Relaxed structures: YAlO3

In YAlO3, a fraction x of the Y atoms was replaced by Sc. Every composition used one cell of 10 atoms with 2 of these sites, and the atoms and the lattice relaxed.

YAlO3 (R-3c), relaxed in RPBE (Quantum ESPRESSO):
{"group": "R-3c", "cell": {"a": 5.343, "c": 12.877}, "sites": [["Al", "6b", 0, 0, 0], ["O", "18e", 0, 0.4215, 0.75], ["Y", "6a", 0, 0, 0.25]]}

YScAl2O6 (R32), unstable to distortion according to a learned potential, relaxed in RPBE (Quantum ESPRESSO):
{"group": "R32", "cell": {"a": 5.27, "c": 12.833}, "sites": [["Al", "6c", 0, 0, 0.2489], ["O", "9d", 0, 0.6042, 0], ["O", "9e", 0, 0.418, 0.5], ["Sc", "3a", 0, 0, 0], ["Y", "3b", 0, 0, 0.5]]}

ScAlO3 (R-3c), unstable to distortion according to a learned potential, relaxed in RPBE (Quantum ESPRESSO):
{"group": "R-3c", "cell": {"a": 5.194, "c": 12.763}, "sites": [["Al", "6b", 0, 0, 0], ["O", "18e", 0, 0.3931, 0.75], ["Sc", "6a", 0, 0, 0.25]]}
